KCo2Al9 (P6/mmm)

KCo2Al9 was modelled from KCo2In9 (P6/mmm) by replacing In by Al.

Method
We optimised the atoms and lattice with plane-wave PBEsol in GPAW, keeping the symmetry. For comparison we relaxed it with the machine-learned potential MACE-MPA-0 and optB88-vdW (VASP).

Computing times, on virtual CPUs of a shared Intel Xeon server
Method | k-points | One run
PBEsol (GPAW) | 5×5×8 | 3.3 min on 2 CPUs
optB88-vdW (VASP) | 5×5×8 | not given
LAK (VASP) | 5×5×8 | not given
MACE-MPA-0 | n/a | under 1 s on 1 CPU
One run is the wall time to compute the 12-atom cell from scratch, at fixed geometry with those k-points, plus any analysis of its bands, orbitals and charges, which differs between methods.

The properties listed below are for a state with no moment on Co. The density of states is a broadened average over interpolated bands, and can be 20% or more from the value at the Fermi level itself.

Structure
data_KCo2Al9
_symmetry_space_group_name_H-M 'P6/mmm'
_symmetry_Int_Tables_number 191
_cell_length_a 7.957
_cell_length_b 7.957
_cell_length_c 3.824
_cell_angle_alpha 90
_cell_angle_beta 90
_cell_angle_gamma 120
loop_
_atom_site_label
_atom_site_fract_x
_atom_site_fract_y
_atom_site_fract_z
K1 0 0 0
Co1 0.3333 0.6667 0
Al1 0.2145 0.429 0.5
Al2 0 0.5 0

Stability
At 0 K, local-orbital LDA in the program CP2K finds no imaginary vibration at the zone centre.

Properties
Formation energy (eV/atom): PBEsol gives −0.304, MACE-MPA-0 gives −0.287, optB88-vdW gives −0.374
Volume per atom (Å³): PBEsol gives 17.47, MACE-MPA-0 gives 17.90, optB88-vdW gives 17.71
Bulk modulus (GPa): MACE-MPA-0 gives 71
Density of states within 0.4 eV of E_F (states/eV per atom): PBEsol gives 0.29, optB88-vdW gives 0.29
Highest phonon at Γ (cm⁻¹): MACE-MPA-0 gives 399

It has no band gap in PBEsol, and the states at the Fermi level are mainly Co d and Al p.